Relaxed structures: BaCu2O2

In BaCu2O2, one Cu atom in 12 was replaced by Zn, Ag or Cd. All runs used one cell of 30 atoms, in which the atoms and the lattice relaxed.

BaCu2O2 (I41/amd), relaxed in r2SCAN+D4:
{"group": "I4_1/amd", "origin": 2, "cell": {"a": 5.701, "c": 10.02}, "sites": [["Ba", "4b", 0, 0.25, 0.375], ["Cu", "8c", 0, 0, 0], ["O", "8e", 0, 0.25, 0.1135]]}

Zn substituting for Cu in BaCu2O2 (I41/amd), 1 in 12, spin-polarized, relaxed in r2SCAN:
30
Lattice="-2.8867 2.9287 5.0212 2.8917 -2.8609 4.9854 11.5163 5.749 0.0446" pbc="T T T"
O 5.778 2.937 0.15
O 11.498 5.704 2.418
Ba 2.833 0.012 2.488
Ba 8.625 5.761 2.532
O 2.885 2.894 2.66
O 8.631 2.89 2.668
Cu 1.436 2.91 3.773
Cu 4.303 2.884 3.814
Cu 7.187 2.896 3.79
Cu 10.084 2.89 3.777
O -0.012 2.927 4.885
O 5.752 2.903 4.925
O 11.537 2.89 4.886
Ba 5.818 0.018 5.021
Ba 11.459 5.76 5.03
O 2.889 -0.033 5.109
Ba 5.764 5.808 5.057
O 8.627 5.787 5.158
Cu 2.878 -1.505 6.19
Zn 2.882 1.48 6.265
Cu 8.664 1.507 6.264
Cu 8.64 4.354 6.288
Cu 2.886 4.464 6.341
Cu 8.617 7.201 6.311
O 8.654 2.922 7.417
O 2.876 2.992 7.421
Ba 5.822 2.949 7.545
O 0.012 0.057 7.605
Cu 1.461 0.075 8.717
Cu 10.094 5.813 8.785

Zn substituting for Cu in BaCu2O2 (I41/amd), 1 in 12, spin-polarized, relaxed in PBEsol:
30
Lattice="-2.8595 2.9029 4.987 2.8615 -2.8312 4.9471 11.3952 5.6873 0.0435" pbc="T T T"
O 5.72 2.908 0.134
O 11.373 5.641 2.415
Ba 2.793 0.012 2.474
Ba 8.533 5.703 2.512
O 2.842 2.882 2.61
O 8.537 2.864 2.632
Cu 1.419 2.882 3.746
Cu 9.977 2.859 3.748
Cu 4.262 2.856 3.755
Cu 7.103 2.862 3.758
O -0.003 2.882 4.882
O 5.679 2.862 4.9
O 11.418 2.853 4.864
Ba 5.767 0.019 4.978
Ba 5.701 5.749 5.024
Ba 11.331 5.697 4.994
O 2.863 -0.019 5.066
O 8.534 5.726 5.101
Cu 2.851 -1.502 6.125
Zn 2.85 1.467 6.22
Cu 8.572 1.495 6.219
Cu 8.548 4.31 6.241
Cu 2.849 4.435 6.314
Cu 8.523 7.126 6.264
O 8.562 2.894 7.382
O 2.837 2.952 7.373
O 0.021 0.071 7.539
Ba 5.764 2.924 7.489
Cu 1.438 0.077 8.685
Cu 9.992 5.759 8.725

Zn substituting for Cu in BaCu2O2 (I41/amd), 1 in 12, spin-polarized, relaxed in r2SCAN+D4:
30
Lattice="-2.872 2.9137 5.0185 2.8764 -2.8444 4.9813 11.4562 5.7173 0.0448" pbc="T T T"
O 5.746 2.921 0.145
O 11.439 5.672 2.422
Ba 2.819 0.013 2.486
Ba 8.578 5.733 2.53
O 2.869 2.876 2.651
O 8.584 2.872 2.66
Cu 1.429 2.895 3.77
Cu 4.279 2.871 3.812
Cu 7.148 2.881 3.788
Cu 10.031 2.874 3.774
O -0.011 2.914 4.89
O 5.72 2.892 4.93
O 11.477 2.876 4.889
Ba 5.786 0.018 5.017
Ba 11.4 5.729 5.024
O 2.875 -0.031 5.097
Ba 5.735 5.774 5.056
O 8.582 5.755 5.147
Cu 2.864 -1.497 6.182
Zn 2.867 1.473 6.261
Cu 8.618 1.5 6.262
Cu 8.595 4.331 6.284
Cu 2.87 4.442 6.34
Cu 8.572 7.162 6.305
O 8.608 2.907 7.421
O 2.859 2.977 7.425
Ba 5.79 2.933 7.543
O 0.013 0.053 7.592
Cu 1.455 0.074 8.711
Cu 10.042 5.782 8.779

Ag substituting for Cu in BaCu2O2 (I41/amd), 1 in 12, relaxed in r2SCAN:
30
Lattice="-2.8562 2.92 5.0678 2.855 -2.8555 5.0305 11.4191 5.7722 0.0352" pbc="T T T"
O 5.711 2.962 0.148
O 11.417 5.712 2.43
Ba 2.854 0.018 2.492
Ba 8.558 5.773 2.552
O 2.855 2.946 2.682
O 8.55 2.924 2.679
Cu 1.427 2.911 3.805
Cu 4.274 2.925 3.832
Cu 7.126 2.924 3.833
Cu 9.992 2.909 3.804
O -0.002 2.876 4.928
O 11.433 2.895 4.929
O 2.851 -0.167 5.048
O 5.696 2.926 4.979
Ba 5.71 0.028 5.081
Ba 5.714 5.822 5.094
Ba 11.414 5.767 5.063
O 8.568 5.793 5.195
Cu 2.85 -1.56 6.207
Ag 2.854 1.483 6.32
Cu 8.56 1.541 6.311
Cu 8.564 4.369 6.338
Cu 2.858 4.527 6.434
Cu 8.567 7.198 6.365
O 8.559 2.946 7.48
Ba 5.713 2.972 7.612
O 2.857 3.134 7.593
O 0.012 0.04 7.662
Cu 1.434 0.041 8.808
Cu 10.002 5.815 8.843

Ag substituting for Cu in BaCu2O2 (I41/amd), 1 in 12, relaxed in PBEsol:
30
Lattice="-2.8305 2.8851 5.0205 2.8288 -2.8303 4.9883 11.3177 5.7144 0.0292" pbc="T T T"
O 5.66 2.929 0.123
O 11.316 5.656 2.423
Ba 2.828 0.022 2.47
Ba 8.481 5.714 2.525
O 2.832 2.91 2.64
O 8.476 2.89 2.634
Cu 1.414 2.878 3.769
Cu 4.24 2.889 3.794
Cu 7.066 2.888 3.794
Cu 9.902 2.878 3.767
O -0.004 2.846 4.897
O 5.65 2.892 4.944
O 11.329 2.865 4.901
O 2.826 -0.163 4.996
Ba 5.66 0.019 5.035
Ba 11.311 5.708 5.016
Ba 5.664 5.756 5.042
O 8.49 5.73 5.128
Cu 2.824 -1.548 6.156
Cu 8.484 1.523 6.245
Ag 2.828 1.463 6.263
Cu 8.487 4.32 6.277
Cu 8.49 7.117 6.31
Cu 2.833 4.474 6.37
O 8.484 2.91 7.426
Ba 5.664 2.932 7.539
O 2.83 3.089 7.53
O 0.007 0.033 7.581
Cu 1.416 0.037 8.732
Cu 9.908 5.752 8.761

Ag substituting for Cu in BaCu2O2 (I41/amd), 1 in 12, relaxed in r2SCAN+D4:
30
Lattice="-2.8424 2.9031 5.0598 2.8408 -2.8407 5.0233 11.3641 5.7415 0.0338" pbc="T T T"
O 5.684 2.946 0.137
O 11.362 5.682 2.434
Ba 2.84 0.021 2.488
Ba 8.516 5.743 2.547
O 2.841 2.93 2.67
O 8.508 2.907 2.667
Cu 1.42 2.895 3.799
Cu 4.254 2.909 3.826
Cu 7.092 2.907 3.827
Cu 9.943 2.894 3.797
O -0.002 2.86 4.927
O 11.378 2.88 4.927
O 2.838 -0.169 5.034
O 5.668 2.909 4.977
Ba 5.683 0.024 5.073
Ba 11.358 5.736 5.056
Ba 5.687 5.788 5.084
O 8.526 5.761 5.18
Cu 2.836 -1.553 6.2
Ag 2.84 1.474 6.31
Cu 8.518 1.534 6.297
Cu 8.522 4.345 6.327
Cu 2.844 4.502 6.421
Cu 8.526 7.157 6.357
O 8.518 2.929 7.475
O 0.012 0.04 7.644
Ba 5.686 2.954 7.599
O 2.842 3.117 7.586
Cu 1.426 0.04 8.795
Cu 9.952 5.783 8.828

Ag substituting for Cu in BaCu2O2 (I41/amd), 1 in 12, relaxed in HSE06:
30
Lattice="-2.8695 2.9353 5.0676 2.8677 -2.8703 5.0298 11.4746 5.8059 0.0348" pbc="T T T"
O 5.738 2.973 0.145
O 11.474 5.752 2.432
Ba 2.865 0.011 2.495
Ba 8.6 5.803 2.551
O 8.593 2.945 2.672
O 2.867 2.967 2.674
Cu 1.434 2.927 3.805
Cu 4.295 2.948 3.827
Cu 7.159 2.945 3.828
Cu 10.04 2.927 3.803
O 0.001 2.887 4.936
O 11.486 2.91 4.934
O 2.864 -0.15 5.049
O 5.723 2.95 4.98
Ba 5.74 0.038 5.076
Ba 11.468 5.799 5.064
Ba 5.742 5.858 5.093
O 8.609 5.827 5.192
Cu 2.865 -1.545 6.223
Ag 2.868 1.492 6.32
Cu 8.601 1.541 6.318
Cu 8.605 4.395 6.337
Cu 2.87 4.529 6.416
Cu 8.609 7.25 6.356
O 8.601 2.963 7.482
Ba 5.742 2.991 7.61
O 2.871 3.134 7.59
O 0.012 0.034 7.659
Cu 1.44 0.036 8.812
Cu 10.051 5.845 8.846

Cd substituting for Cu in BaCu2O2 (I41/amd), 1 in 12, spin-polarized, relaxed in r2SCAN:
30
Lattice="-2.8692 2.906 5.0736 2.8217 -2.8823 5.0334 11.4754 5.8802 -0.0403" pbc="T T T"
O 5.742 2.995 0.154
Cu 5.678 1.716 1.48
O 11.456 5.769 2.418
Ba 8.585 5.829 2.523
Ba 2.81 -0.081 2.551
O 8.602 2.967 2.617
O 2.835 3.135 2.579
Cu 1.41 2.913 3.704
Cu 4.325 2.985 3.691
Cu 10.029 2.948 3.756
Cu 7.166 2.978 3.753
O 0.056 2.789 4.931
O 11.453 2.926 4.901
O 5.744 3.048 4.886
Ba 11.424 5.775 5.05
O 2.711 -0.243 5.128
Ba 5.735 -0.073 5.059
Ba 5.719 5.867 5.051
O 8.571 5.853 5.164
Cd 2.922 1.927 5.72
Cu 2.787 -1.6 6.309
Cu 8.546 1.57 6.286
Cu 8.561 4.424 6.3
Cu 8.581 7.261 6.331
O 8.541 2.994 7.433
Ba 5.717 3.013 7.569
O 2.69 3.14 7.62
O 11.462 5.87 7.697
Cu 10.028 5.844 8.843
Cu 1.415 -0.062 8.871

Cd substituting for Cu in BaCu2O2 (I41/amd), 1 in 12, spin-polarized, relaxed in PBEsol:
30
Lattice="-2.8231 2.8786 5.0296 2.8196 -2.8693 5.0223 11.2966 5.7587 0.001" pbc="T T T"
O 5.661 2.944 0.166
Cu 5.629 1.689 1.51
Ba 2.811 -0.087 2.536
O 2.781 3.088 2.541
O 11.297 5.647 2.464
Ba 8.473 5.721 2.545
O 8.466 2.909 2.641
Cu 4.277 2.92 3.625
Cu 1.356 2.854 3.666
Cu 7.032 2.887 3.774
Cu 9.875 2.864 3.797
O 0.013 2.759 4.911
O 11.291 2.824 4.944
O 5.609 2.912 4.91
O 2.819 -0.263 5.093
Ba 5.67 -0.114 5.055
Ba 11.291 5.647 5.058
Ba 5.638 5.756 5.056
O 8.465 5.728 5.153
Cd 2.861 1.922 5.653
Cu 2.832 -1.61 6.281
Cu 8.454 1.512 6.305
Cu 8.462 4.324 6.311
Cu 8.473 7.122 6.328
O 8.456 2.918 7.467
Ba 5.655 2.94 7.565
O 2.773 3.075 7.591
O 11.295 5.749 7.658
Cu 1.382 -0.072 8.841
Cu 9.879 5.718 8.813

Cd substituting for Cu in BaCu2O2 (I41/amd), 1 in 12, spin-polarized, relaxed in r2SCAN+D4:
30
Lattice="-2.8516 2.8878 5.0681 2.8087 -2.8707 5.0342 11.4007 5.8371 -0.0392" pbc="T T T"
O 5.706 2.974 0.148
Cu 5.651 1.707 1.483
O 11.383 5.726 2.431
Ba 2.799 -0.077 2.549
Ba 8.529 5.785 2.525
O 8.545 2.947 2.614
O 2.81 3.113 2.562
Cu 1.389 2.89 3.69
Cu 4.299 2.958 3.672
Cu 7.115 2.948 3.757
Cu 9.964 2.921 3.761
O 0.049 2.769 4.934
O 11.381 2.894 4.912
O 5.696 3.001 4.892
Ba 5.68 5.821 5.049
O 2.727 -0.251 5.125
Ba 5.695 -0.084 5.056
Ba 11.358 5.728 5.052
O 8.519 5.809 5.157
Cd 2.894 1.924 5.701
Cu 2.784 -1.594 6.318
Cu 8.494 1.555 6.287
Cu 8.508 4.389 6.301
Cu 8.527 7.207 6.332
O 8.489 2.968 7.444
Ba 5.675 2.985 7.57
O 2.701 3.112 7.617
O 11.387 5.828 7.685
Cu 9.962 5.797 8.838
Cu 1.404 -0.067 8.867
